Crystal record: Sc2AgCu (P4mm)

This crystal was derived from Ti2AgCu (P4mm; itself made from TiCu by substitution) by replacing Ti by Sc.

The geometry is from PBEsol (VASP, 500 eV cutoff) under symmetry constraints. Values from the machine-learned potential PET-MAD-S 1.6 follow a separate relaxation.

Computing times, on virtual CPUs of a shared server
Method | k-points | One run
PBEsol (VASP) | 11×11×6 | 77 s on 1 CPU
revTPSS (VASP) | 11×11×6 | 6.3 min on 2 CPUs
PET-MAD-S 1.6 | n/a | under 1 s on 1 CPU
One run is the wall time to compute the 4-atom cell from scratch, at fixed geometry with those k-points, plus any analysis of its bands, orbitals and charges, which differs between methods.

The density of states is a broadened average over interpolated bands, and can be 20% or more from the value at the Fermi level itself. The Fermi velocity is from interpolated bands, which at times puts it 10 to 20% too low.

Property | Method and value
Formation energy (eV/atom) | PBEsol gives −0.146, PET-MAD-S 1.6 gives −0.168
Volume per atom (Å³) | PBEsol gives 18.31, PET-MAD-S 1.6 gives 18.95
Bulk modulus (GPa) | PET-MAD-S 1.6 gives 74
Density of states at E_F (states/eV per atom) | PBEsol gives 1.31
Highest phonon at Γ (cm⁻¹) | PBEsol gives 223, PET-MAD-S 1.6 gives 221
Mean Fermi velocity (10⁵ m/s) | PBEsol gives 1.7

It has no band gap in PBEsol, and the states at the Fermi level are mainly Sc d.

At 0 K, PBEsol finds no imaginary vibration at the zone centre, though PET-MAD-S 1.6 finds it unstable, with imaginary vibration in a supercell of 16 atoms (down to 27i cm⁻¹).

{"space_group": "P4mm (No. 99)", "abc_angstrom": [3.36, 3.36, 6.486], "angles": [90, 90, 90], "sites": [["Sc", "1a", 0, 0, 0.3436], ["Sc", "1b", 0.5, 0.5, 0.6696], ["Cu", "1a", 0, 0, 0.8874], ["Ag", "1b", 0.5, 0.5, 0.0994]]}